Relaxed structures: CrCo2PdN

A uniaxial stress strained CrCo2PdN along [001]. Positive strain is tensile. The atoms and the rest of the lattice relaxed, so that the only stress is the imposed one.

CrCo2PdN (P4/mmm), spin-polarized, relaxed in LAK (VASP):
{"group": "P4/mmm", "cell": {"a": 3.844, "c": 4.137}, "sites": [["Co", "2e", 0, 0.5, 0.5], ["Cr", "1a", 0, 0, 0], ["N", "1b", 0, 0, 0.5], ["Pd", "1c", 0.5, 0.5, 0]]}

CrCo2PdN (P4/mmm), spin-polarized, relaxed in MS1 (VASP):
{"group": "P4/mmm", "cell": {"a": 3.831, "c": 3.866}, "sites": [["Co", "2e", 0, 0.5, 0.5], ["Cr", "1a", 0, 0, 0], ["N", "1b", 0, 0, 0.5], ["Pd", "1c", 0.5, 0.5, 0]]}

CrCo2PdN (P4/mmm), +0.8% uniaxial strain along [001], spin-polarized, relaxed in r2SCAN (VASP) (doubtful: two programs disagree under PBEsol):
{"group": "P4/mmm", "cell": {"a": 3.786, "c": 3.966}, "sites": [["Co", "2e", 0, 0.5, 0.5], ["Cr", "1a", 0, 0, 0], ["N", "1b", 0, 0, 0.5], ["Pd", "1c", 0.5, 0.5, 0]]}

CrCo2PdN (P4/mmm), +0.8% uniaxial strain along [001], spin-polarized, relaxed in PBEsol (VASP) (doubtful: two programs disagree under PBEsol):
{"group": "P4/mmm", "cell": {"a": 3.747, "c": 3.815}, "sites": [["Co", "2e", 0, 0.5, 0.5], ["Cr", "1a", 0, 0, 0], ["N", "1b", 0, 0, 0.5], ["Pd", "1c", 0.5, 0.5, 0]]}

CrCo2PdN (P4/mmm), +1.6% uniaxial strain along [001], spin-polarized, relaxed in r2SCAN (VASP) (doubtful: two programs disagree under PBEsol):
{"group": "P4/mmm", "cell": {"a": 3.779, "c": 3.998}, "sites": [["Co", "2e", 0, 0.5, 0.5], ["Cr", "1a", 0, 0, 0], ["N", "1b", 0, 0, 0.5], ["Pd", "1c", 0.5, 0.5, 0]]}

CrCo2PdN (P4/mmm), +1.6% uniaxial strain along [001], spin-polarized, relaxed in PBEsol (VASP) (doubtful: two programs disagree under PBEsol):
{"group": "P4/mmm", "cell": {"a": 3.74, "c": 3.845}, "sites": [["Co", "2e", 0, 0.5, 0.5], ["Cr", "1a", 0, 0, 0], ["N", "1b", 0, 0, 0.5], ["Pd", "1c", 0.5, 0.5, 0]]}

CrCo2PdN (P4/mmm), +2.4% uniaxial strain along [001], spin-polarized, relaxed in r2SCAN (VASP) (doubtful: two programs disagree under PBEsol):
{"group": "P4/mmm", "cell": {"a": 3.771, "c": 4.029}, "sites": [["Co", "2e", 0, 0.5, 0.5], ["Cr", "1a", 0, 0, 0], ["N", "1b", 0, 0, 0.5], ["Pd", "1c", 0.5, 0.5, 0]]}

CrCo2PdN (P4/mmm), +2.4% uniaxial strain along [001], spin-polarized, relaxed in PBEsol (VASP) (doubtful: two programs disagree under PBEsol):
{"group": "P4/mmm", "cell": {"a": 3.733, "c": 3.876}, "sites": [["Co", "2e", 0, 0.5, 0.5], ["Cr", "1a", 0, 0, 0], ["N", "1b", 0, 0, 0.5], ["Pd", "1c", 0.5, 0.5, 0]]}

CrCo2PdN (P4/mmm), +2.4% uniaxial strain along [001], spin-polarized, relaxed in LAK (VASP):
{"group": "P4/mmm", "cell": {"a": 3.827, "c": 4.237}, "sites": [["Co", "2e", 0, 0.5, 0.5], ["Cr", "1a", 0, 0, 0], ["N", "1b", 0, 0, 0.5], ["Pd", "1c", 0.5, 0.5, 0]]}

CrCo2PdN (P4/mmm), +2.4% uniaxial strain along [001], spin-polarized, relaxed in MS1 (VASP):
{"group": "P4/mmm", "cell": {"a": 3.808, "c": 3.959}, "sites": [["Co", "2e", 0, 0.5, 0.5], ["Cr", "1a", 0, 0, 0], ["N", "1b", 0, 0, 0.5], ["Pd", "1c", 0.5, 0.5, 0]]}

CrCo2PdN (P4/mmm), +2.4% uniaxial strain along [001], other dimensions held, spin-polarized, relaxed in r2SCAN (VASP) (doubtful: two programs disagree under PBEsol):
{"group": "P4/mmm", "cell": {"a": 3.795, "c": 4.029}, "sites": [["Co", "2e", 0, 0.5, 0.5], ["Cr", "1a", 0, 0, 0], ["N", "1b", 0, 0, 0.5], ["Pd", "1c", 0.5, 0.5, 0]]}

CrCo2PdN (P4/mmm), +2.4% uniaxial strain along [001], other dimensions held, spin-polarized, relaxed in PBEsol (VASP) (doubtful: two programs disagree under PBEsol):
{"group": "P4/mmm", "cell": {"a": 3.754, "c": 3.876}, "sites": [["Co", "2e", 0, 0.5, 0.5], ["Cr", "1a", 0, 0, 0], ["N", "1b", 0, 0, 0.5], ["Pd", "1c", 0.5, 0.5, 0]]}
